Relaxed structures: GdY2Zn6Al6

In GdY2Zn6Al6, every Gd atom was replaced by Sc, La, Er or Lu. Each began in the structure of GdY2Zn6Al6, and the atoms and the lattice relaxed within its symmetry.

LaY2Zn6Al6 (Fmmm), relaxed in r2SCAN:
{"group": "Fmmm", "cell": {"a": 5.843, "b": 10.909, "c": 17.584}, "sites": [["Al", "8f", 0.25, 0.25, 0.25], ["Al", "16j", 0.25, 0.25, 0.0853], ["La", "4a", 0, 0, 0], ["Y", "8i", 0, 0, 0.333], ["Zn", "8h", 0, 0.1118, 0.5], ["Zn", "16m", 0, 0.1095, 0.1685]]}

Y2LuZn6Al6 (Fmmm), relaxed in r2SCAN:
{"group": "Fmmm", "cell": {"a": 5.709, "b": 10.997, "c": 17.144}, "sites": [["Al", "8f", 0.25, 0.25, 0.25], ["Al", "16j", 0.25, 0.25, 0.0828], ["Lu", "4a", 0, 0, 0], ["Y", "8i", 0, 0, 0.3332], ["Zn", "8h", 0, 0.1072, 0.5], ["Zn", "16m", 0, 0.1077, 0.1657]]}

Y2LuZn6Al6 (Fmmm), relaxed in HSE06:
{"group": "Fmmm", "cell": {"a": 5.737, "b": 11.136, "c": 17.228}, "sites": [["Al", "8f", 0.25, 0.25, 0.25], ["Al", "16j", 0.25, 0.25, 0.083], ["Lu", "4a", 0, 0, 0], ["Y", "8i", 0, 0, 0.3332], ["Zn", "8h", 0, 0.1071, 0.5], ["Zn", "16m", 0, 0.1074, 0.166]]}
